Relaxed structures: Ca2CdCuO4

In Ca2CdCuO4, every Cd atom was replaced by Fe, Zn or Sr. Each began in the structure of Ca2CdCuO4, and the atoms and the lattice relaxed within its symmetry.

Ca2CdCuO4 (Cmmm), relaxed in LDA (Quantum ESPRESSO):
{"group": "Cmmm", "cell": {"a": 6.093, "b": 7.943, "c": 4.038}, "sites": [["Ca", "4e", 0.25, 0.25, 0], ["Cd", "2d", 0, 0, 0.5], ["Cu", "2c", 0, 0.5, 0.5], ["O", "2a", 0, 0, 0], ["O", "2b", 0, 0.5, 0], ["O", "4j", 0, 0.2704, 0.5]]}

Ca2FeCuO4 (Cmmm), spin-polarized, relaxed in PBEsol (VASP):
{"group": "Cmmm", "cell": {"a": 6.328, "b": 7.71, "c": 3.809}, "sites": [["Ca", "4e", 0.25, 0.25, 0], ["Cu", "2c", 0, 0.5, 0.5], ["Fe", "2d", 0, 0, 0.5], ["O", "2a", 0, 0, 0], ["O", "2b", 0, 0.5, 0], ["O", "4j", 0, 0.2368, 0.5]]}

Ca2ZnCuO4 (Cmmm), relaxed in PBEsol (VASP):
{"group": "Cmmm", "cell": {"a": 6.263, "b": 7.746, "c": 3.894}, "sites": [["Ca", "4e", 0.25, 0.25, 0], ["Cu", "2c", 0, 0.5, 0.5], ["O", "2a", 0, 0, 0], ["O", "2b", 0, 0.5, 0], ["O", "4j", 0, 0.2554, 0.5], ["Zn", "2d", 0, 0, 0.5]]}

Ca2SrCuO4 (Cmmm), unstable to distortion according to a learned potential, relaxed in PBEsol (VASP):
{"group": "Cmmm", "cell": {"a": 6.245, "b": 8.088, "c": 4.487}, "sites": [["Ca", "4e", 0.25, 0.25, 0], ["Cu", "2c", 0, 0.5, 0.5], ["O", "2a", 0, 0, 0], ["O", "2b", 0, 0.5, 0], ["O", "4j", 0, 0.2803, 0.5], ["Sr", "2d", 0, 0, 0.5]]}

Ca2SrCuO4 (Cmmm), unstable to distortion according to a learned potential, relaxed in LDA (Quantum ESPRESSO):
{"group": "Cmmm", "cell": {"a": 6.113, "b": 7.996, "c": 4.415}, "sites": [["Ca", "4e", 0.25, 0.25, 0], ["Cu", "2c", 0, 0.5, 0.5], ["O", "2a", 0, 0, 0], ["O", "2b", 0, 0.5, 0], ["O", "4j", 0, 0.2801, 0.5], ["Sr", "2d", 0, 0, 0.5]]}

Ca2SrCuO4 (Cmmm), held on the lattice of Ca2CdCuO4, relaxed in r2SCAN (VASP):
{"group": "Cmmm", "cell": {"a": 6.255, "b": 8.069, "c": 4.119}, "sites": [["Ca", "4e", 0.25, 0.25, 0], ["Cu", "2c", 0, 0.5, 0.5], ["O", "2a", 0, 0, 0], ["O", "2b", 0, 0.5, 0], ["O", "4j", 0, 0.2789, 0.5], ["Sr", "2d", 0, 0, 0.5]]}

Ca2SrCuO4 (Cmmm), held on the lattice of Ca2CdCuO4, relaxed in PBEsol (VASP):
{"group": "Cmmm", "cell": {"a": 6.221, "b": 8.035, "c": 4.097}, "sites": [["Ca", "4e", 0.25, 0.25, 0], ["Cu", "2c", 0, 0.5, 0.5], ["O", "2a", 0, 0, 0], ["O", "2b", 0, 0.5, 0], ["O", "4j", 0, 0.278, 0.5], ["Sr", "2d", 0, 0, 0.5]]}
